Relaxed structures: HfSe2

Sheets with different numbers of (0001) layers were taken from layered HfSe2, stacked as in the bulk. Each sheet stands free in vacuum, and its atoms and in-plane lattice relaxed.

A sheet of HfSe2 (P-3m1), 5 layers, relaxed in PBE+D3(BJ) (VASP):
15
Lattice="3.7202 0 0 -1.8601 3.2218 0 0 0 40.4811" pbc="T T F"
Se 1.86 1.074 6.502
Hf 0 0 8.088
Se 0 2.148 9.67
Se 1.86 1.074 12.589
Hf 0 0 14.171
Se 0 2.148 15.752
Se 1.86 1.074 18.659
Hf 0 0 20.241
Se 0 2.148 21.822
Se 1.86 1.074 24.729
Hf 0 0 26.31
Se 0 2.148 27.892
Se 1.86 1.074 30.811
Hf 0 0 32.393
Se 0 2.148 33.979
